Crystal record: Sr2Cu (Fm-3m)

This crystal was derived from Sr2Rh (Fm-3m) by replacing Rh by Cu.

How was it computed?
We optimised the atoms and lattice with plane-wave PBEsol in our DFT code, keeping the symmetry. For comparison we relaxed it with the machine-learned potential MACE-MPA-0.

Computing times, on virtual CPUs of a shared AMD EPYC server
Method | k-points | One run
PBEsol (our DFT code) | 9×9×9 | 19 s on 1 CPU
r2SCAN (our DFT code) | 9×9×9 | 17 s on 1 CPU
TM (VASP) | 9×9×9 | not given
HSE06 (VASP) | 8×8×8 | not given
MACE-MPA-0 | n/a | under 1 s on 1 CPU
One run is the wall time to compute the 3-atom cell from scratch, at fixed geometry with those k-points, plus any analysis of its bands, orbitals and charges, which differs between methods. HSE06 (VASP) takes its exact exchange from every second k-point along each axis.

A machine-learned potential finds that this structure, once disturbed, distorts and gains at least 53 meV per atom. The plasma energy is the unscreened one, from the bands' slopes on the Fermi surface, which was sampled on a fine grid of its own, and not on the k-mesh. It is not the plasmon's energy, which is shifted by transitions between bands. Among metals that have been measured, Drude fits to optical data mostly come within 10% of such values for simple and noble metals. They are up to about 40% lower for transition metals and their compounds, and lower still for strongly correlated ones. The product ρλ of resistivity and mean free path follows from the Fermi surface alone, which was sampled on a fine grid of its own, and not on the k-mesh. It assumes one mean free path λ for all electrons, and gives neither ρ nor λ by itself. The smaller it is, the less resistivity a thin film's or wire's surfaces add. As a guide to real films it is rough: among metals that have been measured, fits to resistivity against thickness match it for some, and are larger for most, at times tenfold.

Where are the atoms?
data_Sr2Cu
_symmetry_space_group_name_H-M 'Fm-3m'
_symmetry_Int_Tables_number 225
_cell_length_a 7.491
_cell_length_b 7.491
_cell_length_c 7.491
_cell_angle_alpha 90
_cell_angle_beta 90
_cell_angle_gamma 90
loop_
_atom_site_label
_atom_site_fract_x
_atom_site_fract_y
_atom_site_fract_z
Sr1 0.25 0.25 0.25
Cu1 0 0 0

What does the calculation predict?
Property | Method and value
Formation energy (eV/atom) | PBEsol gives 0.119, MACE-MPA-0 gives 0.063
Volume per atom (Å³) | PBEsol gives 35.03, MACE-MPA-0 gives 36.64
Drude plasma energy (mean over directions), in eV | PBEsol gives 3.48
Resistivity times mean free path, ρλ (mean over directions), in 10⁻¹⁶ Ω m² | PBEsol gives 16.5

It has no band gap in PBEsol. It has none in HSE06 either.

What is known of its stability?
At 0 K, PBEsol finds no imaginary vibration at the zone centre, though MACE-MPA-0 finds a vibration that is very soft or unstable. In PBEsol it is unstable against its elements.